Ge2ZrSiO6 (Pmm2)

This crystal was derived from Ge2ZrTiO6 (Pmm2; itself made from PbTiO3 by substitution) by replacing Ti by Si.

The DFT code relaxed the cell in PBEsol, with the DFT code's soft PAW datasets, plane waves to 420 eV, Gaussian smearing of 0.02 eV. That geometry also served for r2SCAN. A copy was also relaxed with the machine-learned potential SevenNet-0.

Computing times, on virtual CPUs of a shared Intel Xeon (Granite Rapids) server
Method | k-points | One run
PBEsol | 7×4×6 | 1.8 min on 1 CPU
r2SCAN | 7×4×6 | 2 min on 1 CPU
SevenNet-0 | n/a | under 1 s on 1 CPU
One run is the wall time to compute the 10-atom cell from scratch, at fixed geometry with those k-points, plus any analysis of its bands, orbitals and charges, which differs between methods.

A machine-learned potential finds that this structure, once disturbed, distorts and gains at least 171 meV per atom.

The crystal is orthorhombic (Pmm2). Its primitive cell in extended XYZ format, in Å:
10
Lattice="3.8079 0 0 0 7.1605 0 0 0 4.4526" pbc="T T T"
O 1.904 5.601 2.428
O 0 0 2.3
O 1.904 0 0.184
O 1.904 1.559 2.428
O 0 3.58 2.442
O 1.904 3.58 4.347
Si 1.904 0 1.787
Ge 0 5.535 3.665
Ge 0 1.626 3.665
Zr 1.904 3.58 1.778

Zr has 5 O at 1.88 to 2.12 Å; Si has 5 O at 1.60 to 1.97 Å; Ge has 4 O at 2.12 to 2.31 Å.

At 0 K, SevenNet-0 finds it unstable, with imaginary vibration at the zone centre (down to 273i cm⁻¹).

Property | PBEsol | SevenNet-0 | r2SCAN
Band gap (eV) | 1.63 | n/a | 2.05
Formation energy (eV/atom) | −2.107 | −2.056 | n/a
Volume per atom (Å³) | 12.14 | 12.60 | n/a
Harmonic-mean electron mass (m_e) | 0.376 | n/a | 0.383
Harmonic-mean hole mass (m_e) | 0.58 | n/a | 0.60

In PBEsol the gap is indirect; the valence edge is mainly O p and Ge s; the conduction edge is mainly Ge p.